Relaxed structures: Sr2RuNbO6

Hydrostatic pressure was applied to Sr2RuNbO6. The atoms and the lattice relaxed at each pressure.

Sr2RuNbO6 (P4/mmm), spin-polarized, unstable to distortion according to a learned potential, relaxed in PBEsol:
{"group": "P4/mmm", "cell": {"a": 5.592, "c": 3.973}, "sites": [["Nb", "1a", 0, 0, 0], ["O", "1b", 0, 0, 0.5], ["O", "1d", 0.5, 0.5, 0.5], ["O", "4j", 0.2469, 0.2469, 0], ["Ru", "1c", 0.5, 0.5, 0], ["Sr", "2e", 0, 0.5, 0.5]]}

Sr2RuNbO6 (P4/mmm), at 1.5 GPa, spin-polarized, relaxed in PBEsol:
{"group": "P4/mmm", "cell": {"a": 5.577, "c": 3.963}, "sites": [["Nb", "1a", 0, 0, 0], ["O", "1b", 0, 0, 0.5], ["O", "1d", 0.5, 0.5, 0.5], ["O", "4j", 0.2471, 0.2471, 0], ["Ru", "1c", 0.5, 0.5, 0], ["Sr", "2e", 0, 0.5, 0.5]]}

Sr2RuNbO6 (P4/mmm), at 3 GPa, spin-polarized, relaxed in PBEsol:
{"group": "P4/mmm", "cell": {"a": 5.563, "c": 3.953}, "sites": [["Nb", "1a", 0, 0, 0], ["O", "1b", 0, 0, 0.5], ["O", "1d", 0.5, 0.5, 0.5], ["O", "4j", 0.2472, 0.2472, 0], ["Ru", "1c", 0.5, 0.5, 0], ["Sr", "2e", 0, 0.5, 0.5]]}

Sr2RuNbO6 (P4/mmm), at 4.5 GPa, spin-polarized, relaxed in PBEsol:
{"group": "P4/mmm", "cell": {"a": 5.55, "c": 3.943}, "sites": [["Nb", "1a", 0, 0, 0], ["O", "1b", 0, 0, 0.5], ["O", "1d", 0.5, 0.5, 0.5], ["O", "4j", 0.2474, 0.2474, 0], ["Ru", "1c", 0.5, 0.5, 0], ["Sr", "2e", 0, 0.5, 0.5]]}
